Relaxed structures: TaMoS3Se

One point defect at a time was put into TaMoS3Se: Se-on-S antisite (site 4 of 6); S vacancy (site 6 of 6). The perfect cell has 36 atoms. Its lattice was held, and the atoms relaxed.

TaMoS3Se (P3m1), relaxed in r2SCAN+D3(BJ):
{"group": "P3m1", "cell": {"a": 3.279, "c": 24.893}, "sites": [["Mo", "1c", "2/3", "1/3", 0.3771], ["Mo", "1c", "2/3", "1/3", 0.8675], ["S", "1b", "1/3", "2/3", 0.3161], ["S", "1b", "1/3", "2/3", 0.4381], ["S", "1b", "1/3", "2/3", 0.8072], ["S", "1c", "2/3", "1/3", 0.1946], ["S", "1c", "2/3", "1/3", 0.56], ["S", "1c", "2/3", "1/3", 0.6857], ["Se", "1b", "1/3", "2/3", 0.9348], ["Se", "1c", "2/3", "1/3", 0.0631], ["Ta", "1b", "1/3", "2/3", 0.1329], ["Ta", "1b", "1/3", "2/3", 0.6229]]}

TaMoS3Se (P3m1), relaxed in rVV10:
{"group": "P3m1", "cell": {"a": 3.325, "c": 25.064}, "sites": [["Mo", "1c", "2/3", "1/3", 0.1331], ["Mo", "1c", "2/3", "1/3", 0.6226], ["S", "1b", "1/3", "2/3", 0.1938], ["S", "1b", "1/3", "2/3", 0.5611], ["S", "1b", "1/3", "2/3", 0.6841], ["S", "1c", "2/3", "1/3", 0.3141], ["S", "1c", "2/3", "1/3", 0.4407], ["S", "1c", "2/3", "1/3", 0.8045], ["Se", "1b", "1/3", "2/3", 0.0648], ["Se", "1c", "2/3", "1/3", 0.9374], ["Ta", "1b", "1/3", "2/3", 0.3773], ["Ta", "1b", "1/3", "2/3", 0.8666]]}

A neutral Se-on-S antisite (site 4 of 6) in TaMoS3Se (P3m1), 36-atom cell, relaxed in r2SCAN+D3(BJ):
{"group": "P31m", "cell": {"a": 5.679, "c": 24.893}, "sites": [["Mo", "3c", 0, 0.6621, 0.869], ["Mo", "3c", 0, 0.6667, 0.3768], ["S", "1a", 0, 0, 0.3158], ["S", "1a", 0, 0, 0.4377], ["S", "2b", "1/3", "2/3", 0.3158], ["S", "2b", "1/3", "2/3", 0.4377], ["S", "2b", "1/3", "2/3", 0.8087], ["S", "3c", 0, 0.6663, 0.6846], ["S", "3c", 0, 0.6666, 0.1952], ["S", "3c", 0, 0.6667, 0.559], ["Se", "1a", 0, 0, 0.8026], ["Se", "1a", 0, 0, 0.935], ["Se", "2b", "1/3", "2/3", 0.9367], ["Se", "3c", 0, 0.6668, 0.0637], ["Ta", "1a", 0, 0, 0.1335], ["Ta", "1a", 0, 0, 0.6219], ["Ta", "2b", "1/3", "2/3", 0.1334], ["Ta", "2b", "1/3", "2/3", 0.6218]]}

A neutral Se-on-S antisite (site 4 of 6) in TaMoS3Se (P3m1), 36-atom cell, relaxed in rVV10:
{"group": "P31m", "cell": {"a": 5.759, "c": 25.064}, "sites": [["Mo", "3c", 0, 0.6619, 0.8685], ["Mo", "3c", 0, 0.6667, 0.3771], ["S", "1a", 0, 0, 0.3156], ["S", "1a", 0, 0, 0.4385], ["S", "2b", "1/3", "2/3", 0.3156], ["S", "2b", "1/3", "2/3", 0.4385], ["S", "2b", "1/3", "2/3", 0.8078], ["S", "3c", 0, 0.6663, 0.6848], ["S", "3c", 0, 0.6666, 0.1962], ["S", "3c", 0, 0.6667, 0.5583], ["Se", "1a", 0, 0, 0.8012], ["Se", "1a", 0, 0, 0.9353], ["Se", "2b", "1/3", "2/3", 0.9372], ["Se", "3c", 0, 0.6668, 0.0633], ["Ta", "1a", 0, 0, 0.134], ["Ta", "1a", 0, 0, 0.6215], ["Ta", "2b", "1/3", "2/3", 0.134], ["Ta", "2b", "1/3", "2/3", 0.6215]]}

A neutral S vacancy (site 6 of 6) in TaMoS3Se (P3m1), 36-atom cell, relaxed in r2SCAN+D3(BJ):
{"group": "P31m", "cell": {"a": 5.679, "c": 24.893}, "sites": [["Mo", "1a", 0, 0, 0.3768], ["Mo", "1a", 0, 0, 0.8685], ["Mo", "2b", "1/3", "2/3", 0.377], ["Mo", "2b", "1/3", "2/3", 0.8683], ["S", "1a", 0, 0, 0.1949], ["S", "1a", 0, 0, 0.6648], ["S", "2b", "1/3", "2/3", 0.1948], ["S", "2b", "1/3", "2/3", 0.5589], ["S", "2b", "1/3", "2/3", 0.6903], ["S", "3c", 0, 0.3328, 0.438], ["S", "3c", 0, 0.3328, 0.808], ["S", "3c", 0, 0.3335, 0.3159], ["Se", "1a", 0, 0, 0.0634], ["Se", "2b", "1/3", "2/3", 0.0634], ["Se", "3c", 0, 0.3335, 0.9357], ["Ta", "3c", 0, 0.3333, 0.1331], ["Ta", "3c", 0, 0.3735, 0.6249]]}

A neutral S vacancy (site 6 of 6) in TaMoS3Se (P3m1), 36-atom cell, relaxed in rVV10:
{"group": "P31m", "cell": {"a": 5.759, "c": 25.064}, "sites": [["Mo", "1a", 0, 0, 0.3773], ["Mo", "1a", 0, 0, 0.8678], ["Mo", "2b", "1/3", "2/3", 0.3775], ["Mo", "2b", "1/3", "2/3", 0.8677], ["S", "1a", 0, 0, 0.1959], ["S", "1a", 0, 0, 0.6634], ["S", "2b", "1/3", "2/3", 0.1959], ["S", "2b", "1/3", "2/3", 0.5579], ["S", "2b", "1/3", "2/3", 0.6906], ["S", "3c", 0, 0.3327, 0.439], ["S", "3c", 0, 0.3328, 0.8069], ["S", "3c", 0, 0.3335, 0.3159], ["Se", "1a", 0, 0, 0.063], ["Se", "2b", "1/3", "2/3", 0.063], ["Se", "3c", 0, 0.3335, 0.936], ["Ta", "3c", 0, 0.3333, 0.1337], ["Ta", "3c", 0, 0.3754, 0.6245]]}
